Relaxed structures: PbHfO3

Biaxial strain was applied to PbHfO3 in the (001) plane. Positive strain is tensile. The atoms and the rest of the lattice relaxed, so that the only stress is the imposed one.

PbHfO3 (I4/m), +1% biaxial strain in the (001) plane, relaxed in PBEsol (VASP):
{"group": "I4/m", "cell": {"a": 13.114, "c": 3.922}, "sites": [["Hf", "8h", 0.0329, 0.6451, 0], ["O", "8h", 0.0239, 0.6007, 0.5], ["O", "8h", 0.0554, 0.2383, 0], ["O", "8h", 0.1659, 0.7127, 0], ["Pb", "8h", 0.1483, 0.1768, 0.5]]}

PbHfO3 (I4/m), +2% biaxial strain in the (001) plane, relaxed in PBEsol (VASP):
{"group": "I4/m", "cell": {"a": 13.244, "c": 3.909}, "sites": [["Hf", "8h", 0.0344, 0.6441, 0], ["O", "8h", 0.0227, 0.6001, 0.5], ["O", "8h", 0.056, 0.2426, 0], ["O", "8h", 0.1649, 0.7137, 0], ["Pb", "8h", 0.1475, 0.1803, 0.5]]}

PbHfO3 (I4/m), +3% biaxial strain in the (001) plane, relaxed in PBEsol (VASP):
{"group": "I4/m", "cell": {"a": 13.374, "c": 3.896}, "sites": [["Hf", "8h", 0.0363, 0.643, 0], ["O", "8h", 0.0207, 0.5997, 0.5], ["O", "8h", 0.0568, 0.2472, 0], ["O", "8h", 0.1639, 0.7149, 0], ["Pb", "8h", 0.1464, 0.1839, 0.5]]}

PbHfO3 (I4/m), +3% biaxial strain in the (001) plane, other dimensions held, relaxed in PBEsol (VASP):
{"group": "I4/m", "cell": {"a": 13.374, "c": 3.934}, "sites": [["Hf", "8h", 0.0351, 0.6424, 0], ["O", "8h", 0.0208, 0.5999, 0.5], ["O", "8h", 0.0578, 0.2477, 0], ["O", "8h", 0.1628, 0.7146, 0], ["Pb", "8h", 0.1466, 0.1851, 0.5]]}
